Crystal record: Ge2InGaBi2Se2 (P3m1)

Ge2InGaBi2Se2 was modelled from GeGaSbSe (P3m1) by replacing Sb by Bi, then making a 1 + 1 superlattice of Ga and In (0001) planes (on the ordered crystal's own axes).

How was it computed?
VASP relaxed the cell in HSE06+D3, with PBE PAW potentials (Ga_d, Ge_d, Se, In_d, Bi_d), a 500 eV cutoff, Gaussian smearing of 0.02 eV, 25% exact exchange screened at 0.2 1/Å, and energies, forces and stresses corrected to twice the k-points along each axis by r2SCAN's change. A copy was also relaxed with r2SCAN+D3(BJ) (VASP) and the machine-learned potential MACE-MPA-0+D3(BJ).

Computing times, on virtual CPUs of a shared Intel Xeon server
Method | k-points | One run
HSE06+D3 (VASP) | 4×4×1 | not given
r2SCAN+D3(BJ) (VASP) | 7×7×2 | not given
r2SCAN+D3(BJ) (GPAW) | 7×7×2 | 4.7 min on 2 CPUs
TM (VASP) | 7×7×2 | not given
B3LYP (VASP) | 4×4×1 | not given
MACE-MPA-0+D3(BJ) | n/a | under 1 s on 1 CPU
One run is the wall time to compute the 8-atom cell from scratch, at fixed geometry with those k-points, plus any analysis of its bands, orbitals and charges, which differs between methods. Semilocal runs correct the energies, forces and stresses of HSE06+D3 (VASP) for a coarse k-mesh, and a single run's time leaves them out.

Spin-orbit coupling is left out of the properties listed below, though the crystal holds Bi. HSE06+D3 (VASP): In tests on layered crystals, this functional mostly had a layer's own lattice within 1%, but put the layers 2 to 3% too far apart. The HSE06+D3 k-mesh is coarse, which can put its gap about 0.05 eV off. A review of the runs doubts the band gap from r2SCAN+D3(BJ) (GPAW), TM (VASP) and B3LYP (VASP), as the result may owe much to the strain of another method's geometry.

Where are the atoms?
Trigonal, P3m1 (No. 156), with a = 4.103 Å, c = 16.343 Å
In 1a (0, 0, 0.4955)
Ga 1a (0, 0, 0.9952)
Ge 1a (0, 0, 0.1437), 1a (0, 0, 0.6548)
Se 1b (1/3, 2/3, 0.4212), 1b (1/3, 2/3, 0.9353)
Bi 1c (2/3, 1/3, 0.2230), 1c (2/3, 1/3, 0.7348)

What does the calculation predict?
Property | HSE06+D3 | r2SCAN+D3(BJ) | MACE-MPA-0+D3(BJ)
Band gap (eV) | 0.68 | 0.47 | n/a
Formation energy (eV/atom) | n/a | −0.225 | −0.135
Volume per atom (Å³) | 29.78 | 29.19 | 28.87
Bulk modulus (GPa) | n/a | n/a | 32

In HSE06+D3 the gap is indirect. Rev-vdW-DF2 in the program Quantum ESPRESSO disagrees on the band gap, giving 0.06 eV. The hybrid B3LYP in the program VASP disagrees on the band gap, giving 1.05 eV.

What is known of its stability?
At 0 K, MACE-MPA-0+D3(BJ) finds no imaginary vibration in a supercell of 32 atoms.